Relaxed structures: ZnIn2S4

The amount of Mg in ZnIn2S4 was varied, by putting it in place of one In atom in cells of 28 and 14 atoms. In each cell the atoms and the lattice relaxed.

ZnIn2S4 (Fd-3m), relaxed in LDA (GPAW):
{"group": "Fd-3m", "origin": 2, "cell": {"a": 10.464}, "sites": [["In", "16d", 0, 0, 0.5], ["S", "32e", 0.0034, 0.0034, 0.7466], ["Zn", "8a", 0.125, 0.125, 0.125]]}

Mg substituting for In in ZnIn2S4 (Fd-3m), 12.5% Mg, spin-polarized, relaxed in LDA (GPAW):
{"group": "P2/m", "cell": {"a": 7.327, "b": 7.384, "c": 10.468, "beta": 90.44}, "sites": [["In", "1c", 0, 0, 0.5], ["In", "1e", 0.5, 0.5, 0], ["In", "1g", 0.5, 0, 0.5], ["In", "4o", 0.2449, 0.251, 0.246], ["Mg", "1b", 0, 0.5, 0], ["S", "2m", 0.0007, 0, 0.2526], ["S", "2m", 0.4905, 0, 0.2537], ["S", "2n", 0.0015, 0.5, 0.2422], ["S", "2n", 0.4924, 0.5, 0.2472], ["S", "4o", 0.2458, 0.2592, 0.0014], ["S", "4o", 0.2497, 0.2446, 0.4948], ["Zn", "2m", 0.258, 0, 0.8804], ["Zn", "2n", 0.2464, 0.5, 0.625]]}

Mg substituting for In in ZnIn2S4 (Fd-3m), 25% Mg, spin-polarized, relaxed in LDA (GPAW):
{"group": "R-3m", "cell": {"a": 7.38, "c": 17.782}, "sites": [["In", "9e", 0, 0.5, 0], ["Mg", "3b", 0, 0, 0.5], ["S", "6c", 0, 0, 0.251], ["S", "18h", 0.012, 0.506, 0.2492], ["Zn", "6c", 0, 0, 0.119]]}
